Relaxed structures: VRhAs

The outermost plane of As on both faces of a (100) film of VRhAs was replaced by P, Sb or Bi. The film has 24 atoms in its cell. They relaxed, at the in-plane lattice that an earlier step gave it.

A (100) film of VRhAs, about 12 Å thick, spin-polarized, relaxed in PBEsol (doubtful):
24
Lattice="3.8562 0 0 0 7.2108 0 0 0 24.7036" pbc="T T F"
V 0.964 5.732 7.232
Rh 0.964 3.119 7.341
As 0.964 0.86 7.613
As 2.892 4.349 7.802
Rh 2.892 6.781 8.493
V 2.892 2.203 9.139
V 0.964 4.906 9.481
Rh 0.964 0.45 10.22
As 0.964 2.746 10.791
As 2.892 6.355 10.912
Rh 2.892 4.054 11.47
V 2.892 1.303 12.155
V 0.964 5.908 12.549
Rh 0.964 3.157 13.233
As 0.964 0.856 13.791
As 2.892 4.464 13.913
Rh 2.892 6.761 14.484
V 2.892 2.304 15.223
V 0.964 5.008 15.565
Rh 0.964 0.429 16.21
As 0.964 2.861 16.901
As 2.892 6.351 17.091
Rh 2.892 4.092 17.363
V 2.892 1.479 17.472

A (100) film of VRhAs, about 12 Å thick, with P for the outermost As, spin-polarized, relaxed in PBEsol:
24
Lattice="3.8562 0 0 0 7.2108 0 0 0 23.2434" pbc="T T F"
V 0.964 5.692 6.555
Rh 0.964 3.054 6.704
P 0.964 0.833 7.078
P 2.892 4.319 7.119
Rh 2.892 6.778 7.75
V 2.892 2.244 8.381
V 0.964 4.879 8.73
Rh 0.964 0.454 9.471
As 0.964 2.743 10.069
As 2.892 6.356 10.181
Rh 2.892 4.054 10.738
V 2.892 1.303 11.423
V 0.964 5.907 11.82
Rh 0.964 3.157 12.505
As 0.964 0.855 13.062
As 2.892 4.468 13.174
Rh 2.892 6.756 13.772
V 2.892 2.331 14.514
V 0.964 4.966 14.863
Rh 0.964 0.433 15.493
P 0.964 2.892 16.125
P 2.892 6.378 16.166
Rh 2.892 4.157 16.539
V 2.892 1.519 16.689

A (100) film of VRhAs, about 12 Å thick, with P for the outermost As, spin-polarized, relaxed in r2SCAN (doubtful):
24
Lattice="3.8562 0 0 0 7.2108 0 0 0 23.2434" pbc="T T F"
V 0.964 5.922 6.091
P 2.892 4.516 6.623
Rh 0.964 3.222 6.67
P 0.964 0.946 7.068
Rh 2.892 6.736 7.638
V 2.892 2.211 8.333
V 0.964 4.879 8.676
Rh 0.964 0.429 9.436
As 0.964 2.721 10.076
As 2.892 6.325 10.095
Rh 2.892 4.035 10.684
V 2.892 1.282 11.424
V 0.964 5.929 11.82
Rh 0.964 3.176 12.559
As 0.964 0.885 13.148
As 2.892 4.49 13.168
Rh 2.892 6.781 13.807
V 2.892 2.332 14.567
V 0.964 5 14.91
Rh 0.964 0.475 15.605
P 2.892 6.265 16.175
P 0.964 2.695 16.62
Rh 2.892 3.989 16.574
V 2.892 1.289 17.153

A (100) film of VRhAs, about 12 Å thick, with Sb for the outermost As, spin-polarized, relaxed in PBEsol (doubtful):
24
Lattice="3.8562 0 0 0 7.2108 0 0 0 23.2434" pbc="T T F"
Rh 0.964 4.128 5.139
V 0.964 5.928 6.487
Sb 0.964 1.41 6.666
Sb 2.892 4.054 6.855
Rh 2.892 6.807 7.673
V 2.892 2.087 8.556
V 0.964 4.963 8.778
Rh 0.964 0.417 9.526
As 0.964 2.756 10.062
As 2.892 6.335 10.123
Rh 2.892 4.05 10.747
V 2.892 1.289 11.439
V 0.964 5.922 11.805
Rh 0.964 3.16 12.496
As 0.964 0.876 13.12
As 2.892 4.455 13.182
Rh 2.892 6.794 13.717
V 2.892 2.248 14.465
V 0.964 5.123 14.688
Rh 0.964 0.404 15.57
Sb 0.964 3.156 16.388
Sb 2.892 5.8 16.577
V 2.892 1.283 16.757
Rh 2.892 3.083 18.105

A (100) film of VRhAs, about 12 Å thick, with Sb for the outermost As, spin-polarized, relaxed in r2SCAN (doubtful):
24
Lattice="3.8562 0 0 0 7.2108 0 0 0 23.2434" pbc="T T F"
Rh 0.964 4.158 4.878
V 0.964 5.917 6.207
Sb 2.892 4.003 6.622
Sb 0.964 1.319 6.672
Rh 2.892 6.7 7.521
V 2.892 2.114 8.481
V 0.964 4.896 8.698
Rh 0.964 0.403 9.439
As 2.892 6.313 10.034
As 0.964 2.719 10.077
Rh 2.892 4.047 10.717
V 2.892 1.261 11.423
V 0.964 5.95 11.82
Rh 0.964 3.163 12.526
As 0.964 0.898 13.21
As 2.892 4.492 13.167
Rh 2.892 6.807 13.804
V 2.892 2.314 14.545
V 0.964 5.097 14.762
Rh 0.964 0.511 15.722
Sb 0.964 3.208 16.622
Sb 2.892 5.891 16.571
V 2.892 1.294 17.036
Rh 2.892 3.053 18.365

A (100) film of VRhAs, about 12 Å thick, with Bi for the outermost As, spin-polarized, relaxed in PBEsol:
24
Lattice="3.8562 0 0 0 7.2108 0 0 0 23.2434" pbc="T T F"
Rh 0.964 4.455 4.95
Bi 0.964 1.45 6.444
V 0.964 5.979 6.535
Bi 2.892 4.053 6.771
Rh 2.892 6.852 7.696
V 2.892 2.065 8.547
V 0.964 4.987 8.806
Rh 0.964 0.429 9.536
As 0.964 2.769 10.041
As 2.892 6.338 10.132
Rh 2.892 4.051 10.755
V 2.892 1.295 11.439
V 0.964 5.916 11.804
Rh 0.964 3.16 12.489
As 0.964 0.873 13.111
As 2.892 4.442 13.202
Rh 2.892 6.782 13.708
V 2.892 2.224 14.437
V 0.964 5.145 14.696
Rh 0.964 0.359 15.548
Bi 0.964 3.158 16.472
V 2.892 1.232 16.708
Bi 2.892 5.761 16.799
Rh 2.892 2.756 18.293

A (100) film of VRhAs, about 12 Å thick, with Bi for the outermost As, spin-polarized, relaxed in r2SCAN (doubtful):
24
Lattice="3.8562 0 0 0 7.2108 0 0 0 23.2434" pbc="T T F"
Rh 0.964 4.53 4.677
V 0.964 5.942 6.305
Bi 0.964 1.36 6.47
Bi 2.892 3.994 6.515
Rh 2.892 6.737 7.55
V 2.892 2.094 8.511
V 0.964 4.919 8.744
Rh 0.964 0.392 9.456
As 0.964 2.713 10.057
As 2.892 6.314 10.059
Rh 2.892 4.041 10.704
V 2.892 1.268 11.422
V 0.964 5.943 11.821
Rh 0.964 3.17 12.539
As 0.964 0.897 13.184
As 2.892 4.497 13.186
Rh 2.892 6.819 13.787
V 2.892 2.292 14.499
V 0.964 5.117 14.733
Rh 0.964 0.474 15.693
Bi 0.964 3.217 16.729
Bi 2.892 5.85 16.774
V 2.892 1.269 16.939
Rh 2.892 2.68 18.566
